Relaxed structures: C

A uniaxial stress strained pure C along [110]. Positive strain is tensile. The atoms and the rest of the lattice relaxed, so that the only stress is the imposed one.

C (Fd-3m), relaxed in r2SCAN+D3(BJ):
{"group": "Fd-3m", "origin": 2, "cell": {"a": 3.553}, "sites": [["C", "8a", 0.125, 0.125, 0.125]]}

C (Fd-3m), -0.5% uniaxial strain along [110], relaxed in r2SCAN+D3(BJ):
{"group": "Imma", "cell": {"a": 2.5, "b": 2.513, "c": 3.555}, "sites": [["C", "4e", 0, 0.25, 0.875]]}

C (Fd-3m), -1% uniaxial strain along [110], relaxed in r2SCAN+D3(BJ):
{"group": "Imma", "cell": {"a": 2.487, "b": 2.513, "c": 3.557}, "sites": [["C", "4e", 0, 0.25, 0.8751]]}

C (Fd-3m), -1.5% uniaxial strain along [110], relaxed in LDA:
{"group": "Imma", "cell": {"a": 2.46, "b": 2.498, "c": 3.539}, "sites": [["C", "4e", 0, 0.25, 0.8753]]}

C (Fd-3m), -1.5% uniaxial strain along [110], relaxed in r2SCAN+D3(BJ):
{"group": "Imma", "cell": {"a": 2.475, "b": 2.513, "c": 3.559}, "sites": [["C", "4e", 0, 0.25, 0.8752]]}

C (Fd-3m), -1.5% uniaxial strain along [110], other dimensions held, relaxed in r2SCAN+D3(BJ):
{"group": "Imma", "cell": {"a": 2.475, "b": 2.513, "c": 3.553}, "sites": [["C", "4e", 0, 0.25, 0.8752]]}
